Relaxed structures: In2GaAlO6

In In2GaAlO6, one Ga atom in 4 was replaced by Si or Zn. All runs used one cell of 40 atoms, in which the atoms and the lattice relaxed.

Si substituting for Ga in In2GaAlO6 (R3), 1 in 4, relaxed in PBE (Quantum ESPRESSO):
{"group": "R3", "cell": {"a": 10.512, "c": 13.716}, "sites": [["Al", "3a", 0, 0, 0.3519], ["Al", "9b", 0.0086, 0.5007, 0.3559], ["Ga", "9b", 0.0019, 0.499, 0.8559], ["In", "3a", 0, 0, 0.1327], ["In", "3a", 0, 0, 0.6245], ["In", "9b", 0.0009, 0.503, 0.1327], ["In", "9b", 0.0046, 0.5031, 0.6349], ["O", "9b", 0.0008, 0.6973, 0.0841], ["O", "9b", 0.0131, 0.3112, 0.5932], ["O", "9b", 0.0135, 0.8089, 0.5904], ["O", "9b", 0.0197, 0.8642, 0.2572], ["O", "9b", 0.02, 0.1509, 0.7557], ["O", "9b", 0.1381, 0.4714, 0.7545], ["O", "9b", 0.1563, 0.1334, 0.9113], ["O", "9b", 0.1703, 0.0291, 0.4223], ["Si", "3a", 0, 0, 0.8464]]}

Zn substituting for Ga in In2GaAlO6 (R3), 1 in 4, relaxed in PBE (Quantum ESPRESSO):
{"group": "R3", "cell": {"a": 10.533, "c": 13.866}, "sites": [["Al", "3a", 0, 0, 0.3512], ["Al", "9b", 0.1665, 0.8313, 0.684], ["Ga", "9b", 0.1663, 0.8323, 0.1878], ["In", "3a", 0, 0, 0.1338], ["In", "3a", 0, 0, 0.6418], ["In", "9b", 0.1666, 0.3347, 0.4674], ["In", "9b", 0.1672, 0.8327, 0.9699], ["O", "9b", 0.0037, 0.6934, 0.0872], ["O", "9b", 0.004, 0.1934, 0.0848], ["O", "9b", 0.01, 0.8144, 0.5888], ["O", "9b", 0.0105, 0.3145, 0.5869], ["O", "9b", 0.0205, 0.8652, 0.2554], ["O", "9b", 0.0252, 0.1692, 0.7491], ["O", "9b", 0.1696, 0.0268, 0.4183], ["O", "9b", 0.1802, 0.7, 0.5912], ["Zn", "3a", 0, 0, 0.8605]]}
